Relaxed structures: Mn3Rh

Biaxial strain was applied to Mn3Rh in the (001) plane. Positive strain is tensile. The atoms and the rest of the lattice relaxed, so that the only stress is the imposed one.

Mn3Rh (Pm-3m), relaxed in optB88-vdW (VASP):
{"group": "Pm-3m", "cell": {"a": 3.589}, "sites": [["Mn", "3c", 0, 0.5, 0.5], ["Rh", "1a", 0, 0, 0]]}

Mn3Rh (Pm-3m), relaxed in r2SCAN (our DFT code):
{"group": "Pm-3m", "cell": {"a": 3.565}, "sites": [["Mn", "3c", 0, 0.5, 0.5], ["Rh", "1a", 0, 0, 0]]}

Mn3Rh (Pm-3m), relaxed in HSE06 (our DFT code):
{"group": "Pm-3m", "cell": {"a": 3.545}, "sites": [["Mn", "3c", 0, 0.5, 0.5], ["Rh", "1a", 0, 0, 0]]}

Mn3Rh (Pm-3m), relaxed in AM05 (SIESTA):
{"group": "Pm-3m", "cell": {"a": 3.551}, "sites": [["Mn", "3c", 0, 0.5, 0.5], ["Rh", "1a", 0, 0, 0]]}

Mn3Rh (Pm-3m), +0.75% biaxial strain in the (001) plane, spin-polarized, relaxed in PBEsol (our DFT code) (doubtful):
{"group": "P4/mmm", "cell": {"a": 3.579, "c": 3.631}, "sites": [["Mn", "1c", 0.5, 0.5, 0], ["Mn", "2e", 0, 0.5, 0.5], ["Rh", "1a", 0, 0, 0]]}

Mn3Rh (Pm-3m), +2.25% biaxial strain in the (001) plane, spin-polarized, relaxed in PBEsol (our DFT code) (doubtful):
{"group": "P4/mmm", "cell": {"a": 3.632, "c": 3.592}, "sites": [["Mn", "1c", 0.5, 0.5, 0], ["Mn", "2e", 0, 0.5, 0.5], ["Rh", "1a", 0, 0, 0]]}

Mn3Rh (Pm-3m), +2.25% biaxial strain in the (001) plane, spin-polarized, relaxed in optB88-vdW (VASP):
{"group": "P4/mmm", "cell": {"a": 3.669, "c": 3.513}, "sites": [["Mn", "1c", 0.5, 0.5, 0], ["Mn", "2e", 0, 0.5, 0.5], ["Rh", "1a", 0, 0, 0]]}

Mn3Rh (Pm-3m), +2.25% biaxial strain in the (001) plane, spin-polarized, relaxed in AM05 (SIESTA) (doubtful):
{"group": "P4/mmm", "cell": {"a": 3.631, "c": 3.462}, "sites": [["Mn", "1c", 0.5, 0.5, 0], ["Mn", "2e", 0, 0.5, 0.5], ["Rh", "1a", 0, 0, 0]]}

Mn3Rh (Pm-3m), +2.25% biaxial strain in the (001) plane, other dimensions held, spin-polarized, relaxed in PBEsol (our DFT code) (doubtful):
{"group": "P4/mmm", "cell": {"a": 3.632, "c": 3.552}, "sites": [["Mn", "1c", 0.5, 0.5, 0], ["Mn", "2e", 0, 0.5, 0.5], ["Rh", "1a", 0, 0, 0]]}

Mn3Rh (Pm-3m), +2.25% biaxial strain in the (001) plane, other dimensions held, spin-polarized, relaxed in r2SCAN (our DFT code) (doubtful):
{"group": "P4/mmm", "cell": {"a": 3.645, "c": 3.565}, "sites": [["Mn", "1c", 0.5, 0.5, 0], ["Mn", "2e", 0, 0.5, 0.5], ["Rh", "1a", 0, 0, 0]]}

Mn3Rh (Pm-3m), +2.25% biaxial strain in the (001) plane, other dimensions held, spin-polarized, relaxed in HSE06 (our DFT code) (doubtful):
{"group": "P4/mmm", "cell": {"a": 3.625, "c": 3.545}, "sites": [["Mn", "1c", 0.5, 0.5, 0], ["Mn", "2e", 0, 0.5, 0.5], ["Rh", "1a", 0, 0, 0]]}
